Relaxed structures: BaB2TiO6

One point defect at a time was put into BaB2TiO6: B vacancy; O vacancy. The perfect cell has 30 atoms. Its lattice was held, and the atoms relaxed.

BaB2TiO6 (R-3), relaxed in r2SCAN (VASP):
{"group": "R-3", "cell": {"a": 5.044, "c": 16.404}, "sites": [["B", "6c", 0, 0, 0.234], ["Ba", "3a", 0, 0, 0], ["O", "18f", 0.0239, 0.5581, 0.9036], ["Ti", "3b", 0, 0, 0.5]]}

A neutral B vacancy in BaB2TiO6 (R-3), 30-atom cell, spin-polarized, relaxed in r2SCAN (VASP):
29
Lattice="-2.5222 1.4562 5.4679 5.0443 -2.9123 5.4679 0 8.737 0" pbc="T T T"
O -0.319 4.227 1.49
O 1.446 2.304 1.666
Ti 2.531 -1.437 2.816
Ti 0.017 2.902 2.814
O 3.525 3.481 3.833
O 1.213 3.985 3.845
B 2.527 4.411 3.83
O 0.997 7.784 3.843
O -1.318 8.268 3.845
B -0.023 8.708 3.846
O 2.818 5.738 3.933
O 0.24 1.308 3.972
O -1.449 3.486 3.986
Ba 2.535 1.575 5.515
Ba -0.115 5.768 5.473
Ba -2.419 10.131 5.519
O 3.84 3.901 6.893
O 1.478 -0.554 7.041
O 1.252 3.454 6.978
O 2.282 5.941 6.987
O -0.979 7.803 6.957
B 2.515 -1.449 7.074
O 3.809 -0.99 7.097
O -0.181 1.58 7.138
B 0.003 2.928 7.141
Ti 2.497 4.37 8.179
O 2.794 2.785 9.201
B 2.537 1.436 9.324
O 1.254 1 9.441

A neutral B vacancy in BaB2TiO6 (R-3), 30-atom cell, spin-polarized, relaxed in PBEsol (VASP):
29
Lattice="-2.5142 1.4516 5.4336 5.0284 -2.9031 5.4336 0 8.7094 0" pbc="T T T"
Ba 0.023 8.523 0.037
O -0.196 4.366 1.544
O 1.449 2.344 1.619
Ti 2.445 7.236 2.709
Ti 0.012 2.979 2.756
B 0.015 0.013 3.834
B 2.524 4.363 3.83
O -1.26 8.208 3.802
O 0.232 1.349 3.944
O -1.439 3.517 3.931
O 1.236 3.882 3.928
O 2.719 5.717 3.862
O 1.055 7.823 3.886
Ba -0.139 5.844 5.449
Ba 2.652 1.564 5.47
O 3.872 3.731 6.911
O 2.319 5.904 6.924
O -1.135 7.815 6.907
B 2.515 -1.45 7.009
O 3.792 -0.949 7.034
O 1.449 -0.585 6.968
O -0.254 1.572 7.043
O 1.265 3.388 6.967
B -0.016 2.917 7.06
Ti 2.58 4.299 8.068
O 1.23 0.943 9.34
B 2.492 1.434 9.285
O 2.694 2.799 9.286
O 1.069 4.967 9.274

A neutral O vacancy in BaB2TiO6 (R-3), 30-atom cell, relaxed in r2SCAN (VASP):
29
Lattice="-2.5222 1.4562 5.4679 5.0443 -2.9123 5.4679 0 8.737 0" pbc="T T T"
O 0.156 4.626 1.682
B 0.267 5.995 1.812
Ti 0.016 2.957 2.704
Ti 2.382 7.226 2.677
O 0.082 1.354 3.79
O -1.397 3.613 3.858
B 2.491 4.323 3.853
O 2.548 5.692 3.86
O 1.078 7.952 3.911
B -0.047 8.736 3.866
O 1.284 3.691 4.002
O -1.287 8.172 4.038
Ba 4.951 -2.826 5.385
Ba 2.544 1.436 5.398
Ba -0.009 5.775 5.407
O 3.642 -0.728 6.985
O -0.245 1.491 6.975
O -1.087 3.711 7.002
O 2.468 5.926 7.036
B 2.457 7.302 7.045
O 1.246 7.963 6.973
B -0.011 2.854 7.063
O 1.276 3.347 7.09
O 4.141 3.808 7.186
Ti 2.572 4.359 8.223
O 1.274 0.876 9.334
B 2.5 1.459 9.296
O 1.115 5.039 9.338
O 2.644 2.825 9.408

A neutral O vacancy in BaB2TiO6 (R-3), 30-atom cell, relaxed in PBEsol (VASP):
29
Lattice="-2.5142 1.4516 5.4336 5.0284 -2.9031 5.4336 0 8.7094 0" pbc="T T T"
O 0.12 4.61 1.672
B 0.27 5.979 1.789
Ti 0.023 2.948 2.69
Ti 2.385 7.213 2.667
O 0.16 1.349 3.775
O -1.426 3.542 3.833
B 2.481 4.303 3.83
O 2.593 5.672 3.812
B -0.041 8.709 3.843
O 1.049 7.869 3.896
O 1.245 3.725 3.997
O -1.312 8.2 3.994
Ba 4.924 -2.819 5.365
Ba 2.543 1.431 5.372
Ba -0.016 5.771 5.394
O 3.666 -0.772 6.933
O 1.266 -0.719 6.922
O -0.291 1.487 6.938
B -0.008 2.845 7.018
O 1.298 3.293 7.046
O -1.056 3.742 6.959
O 2.404 5.897 6.97
B 2.451 7.277 6.99
O 4.139 3.826 7.13
Ti 2.565 4.343 8.164
B 2.491 1.451 9.242
O 1.234 0.917 9.284
O 1.084 4.966 9.279
O 2.687 2.814 9.351
